Relaxed structures: InAlO3

Biaxial strain was applied to InAlO3 in the (0001) plane. Positive strain is tensile. Indices refer to the conventional cell of the ordered crystal (R3c). The atoms and the rest of the lattice relaxed, so that the only stress is the imposed one.

InAlO3 (R3c), +0.5% biaxial strain in the (0001) plane, relaxed in PBE (VASP):
{"group": "R3c", "cell": {"a": 5.225, "c": 13.471}, "sites": [["Al", "6a", 0, 0, 0.3512], ["In", "6a", 0, 0, 0.1303], ["O", "18b", 0.0665, 0.3438, 0.9228]]}

InAlO3 (R3c), +1% biaxial strain in the (0001) plane, relaxed in PBE (VASP):
{"group": "R3c", "cell": {"a": 5.251, "c": 13.426}, "sites": [["Al", "6a", 0, 0, 0.3514], ["In", "6a", 0, 0, 0.13], ["O", "18b", 0.0661, 0.3439, 0.9229]]}

InAlO3 (R3c), +1.5% biaxial strain in the (0001) plane, other dimensions held, relaxed in PBE (VASP):
{"group": "R3c", "cell": {"a": 5.277, "c": 13.516}, "sites": [["Al", "6a", 0, 0, 0.3517], ["In", "6a", 0, 0, 0.131], ["O", "18b", 0.0653, 0.3441, 0.9225]]}
